Relaxed structures: HfSn3S7Se

One point defect at a time was put into HfSn3S7Se: S vacancy (site 1 of 3); S vacancy (site 2 of 3); Sn interstitial. The perfect cell has 24 atoms. Its lattice was held, and the atoms relaxed.

A neutral S vacancy (site 1 of 3) in HfSn3S7Se (R3m), 24-atom cell, relaxed in r2SCAN:
23
Lattice="3.7336 6.4669 0 7.4673 0 0 -3.7336 2.1556 -11.9972" pbc="T T T"
Hf 3.578 6.523 -11.29
Se 3.775 2.156 -9.811
S 5.497 5.489 -9.755
S -0.01 2.081 -9.701
S 1.888 5.401 -9.663
Sn 3.746 4.366 -8.28
Sn 1.913 7.507 -8.243
Sn 5.618 7.544 -8.234
S 5.754 3.335 -6.851
S 3.771 6.485 -6.773
S 2.075 3.163 -6.697
S 7.505 6.634 -6.668
Hf 4.146 2.351 -5.392
S 5.49 1.023 -3.809
Se 7.612 3.852 -3.819
S 3.763 4.151 -3.723
Sn 7.018 6.421 -2.473
Sn 5.636 2.994 -2.194
Sn 1.928 3.529 -1.997
S 3.621 2.18 -0.811
S 8.984 5.624 -0.796
S 5.432 5.102 -0.677
S 7.546 2.21 -0.632

A neutral S vacancy (site 1 of 3) in HfSn3S7Se (R3m), 24-atom cell, relaxed in PBEsol:
23
Lattice="3.7025 6.4129 0 7.405 0 0 -3.7025 2.1376 -11.8577" pbc="T T T"
Hf 3.536 6.484 -11.148
Se 3.75 2.135 -9.742
S 5.455 5.434 -9.679
S -0.01 2.09 -9.603
S 1.839 5.347 -9.575
Sn 3.704 4.326 -8.194
Sn 1.89 7.445 -8.141
Sn 5.572 7.473 -8.139
S 5.74 3.338 -6.768
S 3.726 6.421 -6.668
S 2.04 3.142 -6.589
S 7.432 6.571 -6.556
Hf 4.118 2.358 -5.339
S 5.443 0.979 -3.793
Se 7.557 3.812 -3.82
S 3.739 4.143 -3.683
Sn 6.986 6.349 -2.427
Sn 5.599 2.952 -2.173
Sn 1.916 3.498 -1.965
S 3.594 2.141 -0.767
S 8.926 5.603 -0.762
S 5.354 5.071 -0.664
S 7.497 2.178 -0.6

A neutral S vacancy (site 2 of 3) in HfSn3S7Se (R3m), 24-atom cell, relaxed in r2SCAN:
23
Lattice="3.7336 6.4669 0 7.4673 0 0 -3.7336 2.1556 -11.9972" pbc="T T T"
Hf 3.468 6.614 -11.236
S 5.42 5.487 -9.851
Se 3.669 2.187 -9.818
S -0.118 2.132 -9.641
S 1.824 5.494 -9.641
Sn 3.725 4.35 -8.267
Sn 5.557 7.523 -8.267
Sn 1.828 7.561 -8.154
S 1.896 3.21 -6.762
S 3.763 6.444 -6.784
S 5.49 3.203 -6.73
S 7.433 6.568 -6.73
Hf 3.605 2.224 -5.226
Se 7.856 4.081 -3.818
S 2.054 0.999 -3.672
S 5.565 1.092 -3.748
S 3.89 4.179 -3.672
Sn 5.83 3.246 -2.449
Sn 7.566 6.252 -2.449
Sn 2.078 3.105 -1.787
S 5.598 5.384 -0.923
S 7.135 2.272 -0.604
S 9.061 5.609 -0.604

A neutral S vacancy (site 2 of 3) in HfSn3S7Se (R3m), 24-atom cell, relaxed in PBEsol:
23
Lattice="3.7025 6.4129 0 7.405 0 0 -3.7025 2.1376 -11.8577" pbc="T T T"
Hf 3.404 6.579 -11.107
S 5.388 5.434 -9.794
Se 3.657 2.157 -9.744
S -0.118 2.134 -9.529
S 1.79 5.439 -9.529
Sn 3.711 4.31 -8.187
Sn 5.523 7.448 -8.187
Sn 1.82 7.493 -8.03
S 1.84 3.207 -6.697
S 3.754 6.377 -6.677
S 5.445 3.19 -6.614
S 7.36 6.506 -6.614
Hf 3.516 2.239 -5.167
S 5.524 1.08 -3.771
Se 7.833 4.022 -3.802
S 2.014 0.99 -3.614
S 3.847 4.165 -3.614
Sn 5.798 3.196 -2.431
Sn 7.531 6.197 -2.431
Sn 2.067 3.076 -1.729
S 5.536 5.348 -0.918
S 7.077 2.231 -0.563
S 9.006 5.573 -0.563

A neutral Sn interstitial in HfSn3S7Se (R3m), 24-atom cell, relaxed in r2SCAN:
25
Lattice="3.7336 6.4669 0 7.4673 0 0 -3.7336 2.1556 -11.9972" pbc="T T T"
Hf 3.734 6.534 -11.174
Se 3.734 2.17 -9.894
S 1.9 5.476 -9.754
S 5.568 5.476 -9.754
S 0 2.13 -9.673
Sn 3.734 4.359 -8.396
Sn 1.843 7.555 -8.252
Sn 5.624 7.555 -8.252
S 1.933 3.233 -6.694
S 5.534 3.233 -6.694
S 3.734 6.503 -6.712
S 7.467 6.624 -6.683
Sn 0 2.173 -5.191
Hf 3.734 2.229 -5.186
Se 7.467 4.522 -3.786
S 1.945 1.225 -3.664
S 5.522 1.225 -3.664
S 3.734 4.322 -3.71
Sn 1.9 3.407 -2.137
Sn 5.567 3.407 -2.137
Sn 7.467 6.626 -1.91
S 7.467 2.353 -0.707
S 3.734 2.347 -0.629
S 5.633 5.47 -0.589
S 9.301 5.47 -0.589

A neutral Sn interstitial in HfSn3S7Se (R3m), 24-atom cell, relaxed in PBEsol:
25
Lattice="3.7025 6.4129 0 7.405 0 0 -3.7025 2.1376 -11.8577" pbc="T T T"
Hf 3.703 6.473 -11.04
Se 3.702 2.145 -9.836
S 1.857 5.412 -9.666
S 5.548 5.412 -9.666
S 0 2.129 -9.581
Sn 3.703 4.313 -8.328
Sn 1.826 7.489 -8.157
Sn 5.579 7.489 -8.157
S 1.906 3.226 -6.609
S 5.499 3.226 -6.609
S 3.703 6.427 -6.606
S 7.405 6.545 -6.579
Sn 0 2.154 -5.124
Hf 3.703 2.21 -5.125
Se 7.405 4.519 -3.782
S 3.703 4.309 -3.7
S 1.921 1.191 -3.626
S 5.484 1.191 -3.626
Sn 1.883 3.387 -2.117
Sn 5.522 3.387 -2.117
Sn 7.405 6.578 -1.842
S 7.405 2.312 -0.684
S 3.703 2.344 -0.577
S 5.56 5.438 -0.547
S 9.25 5.438 -0.547
